Relaxed structures: TiNbAl6

One point defect at a time was put into TiNbAl6: Ti-on-Al antisite (next to 8 Al, 3 Nb and 1 Ti); H interstitial. The perfect cell has 24 atoms. Its lattice was held, and the atoms relaxed.

A neutral Ti-on-Al antisite (next to 8 Al, 3 Nb and 1 Ti) in TiNbAl6 (C2/m), 24-atom cell, relaxed in LDA (GPAW):
24
Lattice="4.662 -5.6735 0.0057 -4.662 -5.6735 -0.0057 3.0907 0 -6.9133" pbc="T T T"
Nb -1.548 -5.674 -6.917
Al 0.361 -7.593 -6.037
Al 5.066 -5.674 -6.036
Al 0.361 -3.754 -6.037
Al 2.318 -9.449 -5.156
Al 2.3 -5.674 -5.169
Al 2.318 -1.898 -5.156
Al 4.266 -7.555 -4.296
Al -0.381 -5.674 -4.319
Al 4.266 -3.792 -4.296
Ti 1.548 -7.566 -3.464
Ti 1.548 -3.782 -3.464
Ti -3.103 -5.674 -3.45
Al -1.181 -7.573 -2.611
Al 3.482 -5.674 -2.589
Al -1.181 -3.774 -2.611
Al 0.748 -5.674 -1.765
Al 0.799 -9.463 -1.746
Al 0.799 -1.884 -1.746
Al 2.711 -7.563 -0.892
Ti -1.953 -5.674 -0.857
Al 2.711 -3.784 -0.892
Nb -0.018 -7.545 -0.003
Nb -0.018 -3.802 -0.003

A neutral H interstitial in TiNbAl6 (C2/m), 24-atom cell, relaxed in LDA (GPAW):
25
Lattice="4.662 -5.6735 0.0057 -4.662 -5.6735 -0.0057 3.0907 0 -6.9133" pbc="T T T"
Nb 3.172 -7.558 -6.882
Nb -1.49 -5.68 -6.888
Nb 3.158 -3.782 -6.881
Al 0.453 -7.569 -6.005
Al 5.115 -5.669 -5.999
Al 0.399 -3.782 -5.95
Al 2.349 -9.456 -5.151
Al 2.388 -5.678 -5.123
Al 2.388 -1.887 -5.123
Al 4.345 -7.536 -4.279
Al -0.316 -5.702 -4.285
Al 4.339 -3.782 -4.277
Ti 1.628 -7.569 -3.418
Ti -3.034 -5.669 -3.423
Ti 1.614 -3.782 -3.433
Al -1.104 -7.575 -2.578
Al 3.558 -5.664 -2.572
Al -1.1 -3.782 -2.644
Al 0.813 -9.456 -1.735
Al 0.832 -5.667 -1.736
Al 0.832 -1.898 -1.736
Al -1.893 -5.739 -0.855
Al 2.769 -7.499 -0.849
Al 2.785 -3.782 -0.846
H -1.602 -3.782 -0.674
